Relaxed structures: ScZr2InN

One point defect at a time was put into ScZr2InN: N vacancy; Sc vacancy; In vacancy. The perfect cell has 30 atoms. Its lattice was held, and the atoms relaxed.

ScZr2InN (P4/mmm), relaxed in r2SCAN:
{"group": "P4/mmm", "cell": {"a": 4.501, "c": 4.458}, "sites": [["In", "1c", 0.5, 0.5, 0], ["N", "1b", 0, 0, 0.5], ["Sc", "1a", 0, 0, 0], ["Zr", "2e", 0, 0.5, 0.5]]}

ScZr2InN (P4/mmm), relaxed in PBEsol:
{"group": "P4/mmm", "cell": {"a": 4.461, "c": 4.418}, "sites": [["In", "1c", 0.5, 0.5, 0], ["N", "1b", 0, 0, 0.5], ["Sc", "1a", 0, 0, 0], ["Zr", "2e", 0, 0.5, 0.5]]}

A neutral N vacancy in ScZr2InN (P4/mmm), 30-atom cell, relaxed in r2SCAN:
{"group": "C2/m", "cell": {"a": 12.671, "b": 9.003, "c": 9.988, "beta": 107.93}, "sites": [["In", "4e", 0.25, 0.25, 0], ["In", "8j", 0.0809, 0.2513, 0.3326], ["N", "2a", 0, 0, 0], ["N", "4i", 0.1657, 0, 0.6668], ["N", "4i", 0.1692, 0.5, 0.6651], ["Sc", "4i", 0.0853, 0, 0.835], ["Sc", "4i", 0.0876, 0.5, 0.8315], ["Sc", "4i", 0.2494, 0, 0.5007], ["Zr", "2c", 0, 0, 0.5], ["Zr", "2d", 0, 0.5, 0.5], ["Zr", "4g", 0, 0.2543, 0], ["Zr", "4i", 0.1628, 0.5, 0.1645], ["Zr", "4i", 0.163, 0, 0.1668], ["Zr", "8j", 0.171, 0.2491, 0.6677]]}

A neutral N vacancy in ScZr2InN (P4/mmm), 30-atom cell, relaxed in PBEsol:
{"group": "C2/m", "cell": {"a": 12.558, "b": 8.923, "c": 9.899, "beta": 107.93}, "sites": [["In", "4e", 0.25, 0.25, 0], ["In", "8j", 0.0811, 0.2509, 0.3328], ["N", "2a", 0, 0, 0], ["N", "4i", 0.1664, 0, 0.6673], ["N", "4i", 0.1687, 0.5, 0.6649], ["Sc", "4i", 0.085, 0, 0.8348], ["Sc", "4i", 0.0874, 0.5, 0.8312], ["Sc", "4i", 0.2496, 0, 0.5008], ["Zr", "2c", 0, 0, 0.5], ["Zr", "2d", 0, 0.5, 0.5], ["Zr", "4g", 0, 0.253, 0], ["Zr", "4i", 0.1634, 0.5, 0.1647], ["Zr", "4i", 0.1638, 0, 0.167], ["Zr", "8j", 0.1707, 0.2493, 0.6678]]}

A neutral Sc vacancy in ScZr2InN (P4/mmm), 30-atom cell, relaxed in r2SCAN:
{"group": "C2/m", "cell": {"a": 12.671, "b": 9.003, "c": 9.988, "beta": 107.93}, "sites": [["In", "4h", 0, 0.2468, 0.5], ["In", "8j", 0.1698, 0.2555, 0.1675], ["N", "4i", 0.0846, 0.5, 0.8372], ["N", "4i", 0.0848, 0, 0.829], ["N", "4i", 0.2478, 0, 0.4961], ["Sc", "2b", 0, 0.5, 0], ["Sc", "4i", 0.1627, 0.5, 0.6646], ["Sc", "4i", 0.1644, 0, 0.6622], ["Zr", "4f", 0.25, 0.25, 0.5], ["Zr", "4i", 0.083, 0.5, 0.3348], ["Zr", "4i", 0.0863, 0, 0.3182], ["Zr", "4i", 0.2419, 0, 0.0065], ["Zr", "8j", 0.0801, 0.2465, 0.8402]]}

A neutral Sc vacancy in ScZr2InN (P4/mmm), 30-atom cell, relaxed in PBEsol:
{"group": "C2/m", "cell": {"a": 12.558, "b": 8.923, "c": 9.899, "beta": 107.93}, "sites": [["In", "4h", 0, 0.2466, 0.5], ["In", "8j", 0.1702, 0.2551, 0.1676], ["N", "4i", 0.0837, 0, 0.8315], ["N", "4i", 0.0843, 0.5, 0.8365], ["N", "4i", 0.2484, 0, 0.4967], ["Sc", "2b", 0, 0.5, 0], ["Sc", "4i", 0.1631, 0.5, 0.6649], ["Sc", "4i", 0.1642, 0, 0.6628], ["Zr", "4f", 0.25, 0.25, 0.5], ["Zr", "4i", 0.0832, 0.5, 0.3342], ["Zr", "4i", 0.0861, 0, 0.32], ["Zr", "4i", 0.2429, 0, 0.0056], ["Zr", "8j", 0.08, 0.2467, 0.8398]]}

A neutral In vacancy in ScZr2InN (P4/mmm), 30-atom cell, relaxed in r2SCAN:
{"group": "C2/m", "cell": {"a": 12.671, "b": 9.003, "c": 9.988, "beta": 107.93}, "sites": [["In", "2a", 0, 0, 0], ["In", "4i", 0.1647, 0.5, 0.666], ["In", "4i", 0.1692, 0, 0.6695], ["N", "4e", 0.25, 0.25, 0], ["N", "8j", 0.0826, 0.2523, 0.3305], ["Sc", "4h", 0, 0.2542, 0.5], ["Sc", "8j", 0.1679, 0.2375, 0.1677], ["Zr", "4f", 0.25, 0.25, 0.5], ["Zr", "4i", 0.082, 0.5, 0.3235], ["Zr", "4i", 0.0841, 0, 0.3431], ["Zr", "4i", 0.235, 0.5, 0.0002], ["Zr", "8j", 0.0834, 0.2398, 0.8337]]}

A neutral In vacancy in ScZr2InN (P4/mmm), 30-atom cell, relaxed in PBEsol:
{"group": "C2/m", "cell": {"a": 12.558, "b": 8.923, "c": 9.899, "beta": 107.93}, "sites": [["In", "2a", 0, 0, 0], ["In", "4i", 0.1649, 0.5, 0.6662], ["In", "4i", 0.1685, 0, 0.6693], ["N", "4e", 0.25, 0.25, 0], ["N", "8j", 0.0829, 0.2516, 0.3312], ["Sc", "4h", 0, 0.2524, 0.5], ["Sc", "8j", 0.168, 0.241, 0.1677], ["Zr", "4f", 0.25, 0.25, 0.5], ["Zr", "4i", 0.0829, 0.5, 0.3274], ["Zr", "4i", 0.0837, 0, 0.3403], ["Zr", "4i", 0.2404, 0.5, 0.0005], ["Zr", "8j", 0.0831, 0.2437, 0.834]]}
